Relaxed structures: Na2PtO3

Biaxial strain was applied to Na2PtO3 in the (001) plane. Positive strain is tensile. The atoms and the rest of the lattice relaxed, so that the only stress is the imposed one.

Na2PtO3 (Fddd), -1% biaxial strain in the (001) plane, relaxed in PBE (VASP):
{"group": "Fddd", "origin": 2, "cell": {"a": 6.401, "b": 8.98, "c": 19.144}, "sites": [["Na", "16g", 0.125, 0.125, 0.0452], ["Na", "16g", 0.125, 0.125, 0.3697], ["O", "16e", 0.0837, 0.375, 0.875], ["O", "32h", 0.1009, 0.3553, 0.7148], ["Pt", "16g", 0.125, 0.125, 0.5416]]}

Na2PtO3 (Fddd), -2% biaxial strain in the (001) plane, relaxed in PBE (VASP):
{"group": "Fddd", "origin": 2, "cell": {"a": 6.336, "b": 8.889, "c": 19.265}, "sites": [["Na", "16g", 0.125, 0.125, 0.0454], ["Na", "16g", 0.125, 0.125, 0.3697], ["O", "16e", 0.0844, 0.375, 0.875], ["O", "32h", 0.1008, 0.3567, 0.7148], ["Pt", "16g", 0.125, 0.125, 0.5417]]}

Na2PtO3 (Fddd), -3% biaxial strain in the (001) plane, relaxed in PBE (VASP):
{"group": "Fddd", "origin": 2, "cell": {"a": 6.272, "b": 8.798, "c": 19.393}, "sites": [["Na", "16g", 0.125, 0.125, 0.0455], ["Na", "16g", 0.125, 0.125, 0.3696], ["O", "16e", 0.0851, 0.375, 0.875], ["O", "32h", 0.1007, 0.3581, 0.7149], ["Pt", "16g", 0.125, 0.125, 0.5419]]}

Na2PtO3 (Fddd), -3% biaxial strain in the (001) plane, other dimensions held, relaxed in PBE (VASP):
{"group": "Fddd", "origin": 2, "cell": {"a": 6.272, "b": 8.798, "c": 19.024}, "sites": [["Na", "16g", 0.125, 0.125, 0.0458], ["Na", "16g", 0.125, 0.125, 0.3692], ["O", "16e", 0.087, 0.375, 0.875], ["O", "32h", 0.1023, 0.358, 0.7144], ["Pt", "16g", 0.125, 0.125, 0.5417]]}
